Relaxed structures: MgCdZn4S6

One point defect at a time was put into MgCdZn4S6: S vacancy (next to 1 Cd, 1 Mg and 2 Zn); Cd vacancy. The perfect cell has 48 atoms. Its lattice was held, and the atoms relaxed.

MgCdZn4S6 (R3), relaxed in r2SCAN+rVV10:
{"group": "R3", "cell": {"a": 6.719, "c": 19.101}, "sites": [["Cd", "3a", 0, 0, 0.6695], ["Mg", "3a", 0, 0, 0.9959], ["S", "3a", 0, 0, 0.2102], ["S", "3a", 0, 0, 0.5376], ["S", "3a", 0, 0, 0.8682], ["S", "9b", 0.0219, 0.3397, 0.0449], ["Zn", "3a", 0, 0, 0.3336], ["Zn", "9b", 0.0015, 0.3389, 0.8334]]}

A neutral S vacancy (next to 1 Cd, 1 Mg and 2 Zn) in MgCdZn4S6 (R3), 48-atom cell, relaxed in r2SCAN:
47
Lattice="-6.7473 -3.8956 6.3876 -6.7473 3.8956 -6.3876 0 -7.7911 -6.3876" pbc="T T T"
S -6.749 -3.887 -10.227
S -7.987 -5.923 -7.242
S -4.352 -3.935 -7.194
S -8.004 -1.771 -7.225
Cd -6.795 -3.845 -6.49
Zn -3.378 -5.948 -6.444
Zn -10.137 -5.793 -6.352
Zn -6.795 0.049 -6.407
Mg -6.721 -7.782 -6.344
Mg -6.841 3.811 -6.307
S -3.363 -5.875 -4.034
S -10.092 -5.821 -3.97
S -6.746 0.025 -4.02
S -6.748 -7.793 -3.876
S -6.735 -3.869 -3.924
S -3.34 -1.91 -3.922
S -10.116 -1.905 -3.846
Zn -4.463 -3.889 -3.707
Zn -11.208 -7.776 -3.169
Zn -4.48 -7.836 -3.184
Zn -7.844 -5.827 -3.16
Zn -1.129 -5.803 -3.173
Zn -11.237 -3.89 -3.175
Zn -7.831 -1.893 -3.17
Zn -4.543 0.037 -3.151
Zn -7.935 1.926 -3.207
Zn -11.256 0.071 -3.094
S -7.95 -9.827 -0.85
S -4.358 -7.734 -0.836
S -7.706 -5.607 -0.833
S -11.359 -3.954 -0.839
S -7.668 -2.034 -0.838
S -1.264 -2.035 -0.794
S -4.474 -0.047 -0.83
S -11.3 0.131 -0.762
Cd -3.847 -2.563 -0.19
Cd -6.747 -7.794 -0.037
Mg -10 -5.782 -0.01
Zn -6.308 -3.826 -0.019
Cd -10.056 -1.946 -0.029
Mg -3.53 -5.62 0.081
S -6.709 -3.911 2.403
S -3.399 -1.958 2.419
S -6.735 -7.779 2.498
S -10.114 -1.948 2.509
Zn -7.858 -1.998 3.194
Zn -7.815 -5.832 3.272

A neutral S vacancy (next to 1 Cd, 1 Mg and 2 Zn) in MgCdZn4S6 (R3), 48-atom cell, relaxed in PBEsol:
47
Lattice="-6.7024 -3.8697 6.355 -6.7024 3.8697 -6.355 0 -7.7393 -6.355" pbc="T T T"
S -6.702 -3.863 -10.169
S -7.938 -5.871 -7.21
S -4.333 -3.919 -7.161
S -7.95 -1.767 -7.188
Zn -3.356 -5.908 -6.404
Cd -6.75 -3.819 -6.447
Zn -6.752 0.042 -6.374
Mg -6.679 -7.729 -6.313
Zn -10.069 -5.752 -6.312
Mg -6.796 3.778 -6.275
S -3.338 -5.842 -4.013
S -6.702 0.027 -4.002
S -6.702 -7.743 -3.851
S -10.024 -5.781 -3.945
S -6.696 -3.844 -3.904
S -3.314 -1.894 -3.894
S -10.048 -1.891 -3.827
Zn -4.434 -3.863 -3.677
Zn -4.451 -7.786 -3.165
Zn -11.132 -7.726 -3.152
Zn -1.119 -5.767 -3.154
Zn -11.162 -3.86 -3.162
Zn -7.782 -1.88 -3.157
Zn -7.882 1.915 -3.193
Zn -7.791 -5.79 -3.142
Zn -4.513 0.035 -3.141
Zn -11.176 0.064 -3.076
S -7.898 -9.753 -0.848
S -4.33 -7.687 -0.833
S -7.635 -5.566 -0.83
S -11.287 -3.918 -0.838
S -7.622 -2.033 -0.839
S -1.274 -2.034 -0.795
S -4.433 -0.054 -0.831
S -11.212 0.126 -0.757
Cd -3.82 -2.528 -0.182
Cd -6.698 -7.741 -0.034
Mg -9.929 -5.746 -0.011
Zn -6.259 -3.794 -0.013
Cd -9.987 -1.936 -0.024
Mg -3.534 -5.548 0.068
S -6.661 -3.885 2.389
S -3.379 -1.949 2.396
S -6.692 -7.729 2.48
S -10.045 -1.937 2.492
Zn -7.804 -1.984 3.178
Zn -7.763 -5.795 3.251

A neutral S vacancy (next to 1 Cd, 1 Mg and 2 Zn) in MgCdZn4S6 (R3), 48-atom cell, relaxed in r2SCAN+rVV10:
47
Lattice="-6.719 -3.8792 6.3671 -6.719 3.8792 -6.3671 0 -7.7584 -6.3671" pbc="T T T"
S -6.72 -3.871 -10.19
S -7.954 -5.898 -7.221
S -4.331 -3.918 -7.17
S -7.975 -1.764 -7.198
Cd -6.764 -3.828 -6.465
Zn -3.365 -5.921 -6.416
Zn -6.765 0.048 -6.384
Mg -6.694 -7.748 -6.32
Zn -10.096 -5.769 -6.33
Mg -6.813 3.792 -6.28
S -10.051 -5.796 -3.959
S -3.348 -5.849 -4.016
S -6.716 0.027 -4.008
S -6.72 -7.761 -3.863
S -6.709 -3.854 -3.907
S -3.325 -1.9 -3.899
S -10.074 -1.896 -3.838
Zn -4.446 -3.872 -3.654
Zn -4.459 -7.806 -3.177
Zn -11.159 -7.743 -3.156
Zn -1.124 -5.78 -3.157
Zn -11.19 -3.872 -3.167
Zn -7.801 -1.884 -3.162
Zn -7.904 1.917 -3.198
Zn -7.815 -5.804 -3.148
Zn -4.523 0.04 -3.138
Zn -11.208 0.071 -3.086
S -7.918 -9.791 -0.85
S -4.339 -7.702 -0.837
S -7.674 -5.582 -0.83
S -11.31 -3.94 -0.838
S -7.632 -2.027 -0.838
S -1.261 -2.025 -0.793
S -4.453 -0.048 -0.823
S -11.254 0.13 -0.762
Cd -3.829 -2.554 -0.21
Cd -6.721 -7.766 -0.038
Mg -9.958 -5.759 0.001
Zn -6.272 -3.813 -0.033
Cd -10.01 -1.939 -0.032
Mg -3.529 -5.586 0.073
S -6.679 -3.893 2.382
S -3.386 -1.952 2.394
S -6.709 -7.747 2.488
S -10.071 -1.94 2.496
Zn -7.824 -1.992 3.181
Zn -7.777 -5.802 3.26

A neutral Cd vacancy in MgCdZn4S6 (R3), 48-atom cell, spin-polarized, relaxed in r2SCAN:
{"group": "R3", "cell": {"a": 13.495, "c": 19.163}, "sites": [["Cd", "9b", 0.0019, 0.5028, 0.3306], ["Mg", "3a", 0, 0, 0.0015], ["Mg", "9b", 0.0083, 0.5036, 0.0033], ["S", "3a", 0, 0, 0.1289], ["S", "3a", 0, 0, 0.4563], ["S", "3a", 0, 0, 0.7908], ["S", "9b", 0.0006, 0.5007, 0.7909], ["S", "9b", 0.001, 0.501, 0.1315], ["S", "9b", 0.009, 0.3386, 0.9553], ["S", "9b", 0.013, 0.8393, 0.9551], ["S", "9b", 0.1663, 0.1545, 0.6217], ["S", "9b", 0.1671, 0.8323, 0.7962], ["S", "9b", 0.1672, 0.1612, 0.2899], ["Zn", "3a", 0, 0, 0.6668], ["Zn", "9b", 0.0008, 0.8342, 0.1692], ["Zn", "9b", 0.0009, 0.332, 0.1664], ["Zn", "9b", 0.002, 0.8344, 0.833], ["Zn", "9b", 0.1626, 0.1592, 0.4986], ["Zn", "9b", 0.169, 0.3389, 0]]}

A neutral Cd vacancy in MgCdZn4S6 (R3), 48-atom cell, spin-polarized, relaxed in PBEsol (doubtful):
{"group": "R3", "cell": {"a": 13.405, "c": 19.065}, "sites": [["Cd", "9b", 0.0017, 0.5026, 0.3309], ["Mg", "3a", 0, 0, 0.0019], ["Mg", "9b", 0.0104, 0.5061, 0.0024], ["S", "3a", 0, 0, 0.1295], ["S", "3a", 0, 0, 0.4547], ["S", "3a", 0, 0, 0.7908], ["S", "9b", 0.0009, 0.5013, 0.7909], ["S", "9b", 0.0013, 0.5012, 0.1314], ["S", "9b", 0.0089, 0.3378, 0.955], ["S", "9b", 0.0129, 0.8383, 0.9549], ["S", "9b", 0.1618, 0.1546, 0.2909], ["S", "9b", 0.1656, 0.1548, 0.6214], ["S", "9b", 0.1671, 0.8323, 0.796], ["Zn", "3a", 0, 0, 0.6669], ["Zn", "9b", 0.0005, 0.834, 0.1708], ["Zn", "9b", 0.001, 0.3356, 0.8328], ["Zn", "9b", 0.0017, 0.834, 0.833], ["Zn", "9b", 0.162, 0.1586, 0.4984], ["Zn", "9b", 0.1695, 0.8288, 0.9996]]}

A neutral Cd vacancy in MgCdZn4S6 (R3), 48-atom cell, spin-polarized, relaxed in r2SCAN+rVV10:
{"group": "R3", "cell": {"a": 13.438, "c": 19.101}, "sites": [["Cd", "9b", 0.0019, 0.503, 0.3306], ["Mg", "3a", 0, 0, 0.0013], ["Mg", "9b", 0.0094, 0.5045, 0.0034], ["S", "3a", 0, 0, 0.1286], ["S", "3a", 0, 0, 0.4546], ["S", "3a", 0, 0, 0.7908], ["S", "9b", 0.0007, 0.5009, 0.7909], ["S", "9b", 0.0012, 0.5011, 0.1316], ["S", "9b", 0.0089, 0.3386, 0.9552], ["S", "9b", 0.0136, 0.8392, 0.955], ["S", "9b", 0.1641, 0.1579, 0.2903], ["S", "9b", 0.1667, 0.1543, 0.6216], ["S", "9b", 0.1672, 0.8322, 0.7962], ["Zn", "3a", 0, 0, 0.667], ["Zn", "9b", 0.0008, 0.8345, 0.1695], ["Zn", "9b", 0.001, 0.3321, 0.1664], ["Zn", "9b", 0.002, 0.8343, 0.833], ["Zn", "9b", 0.162, 0.1585, 0.4985], ["Zn", "9b", 0.1696, 0.34, 0.0002]]}
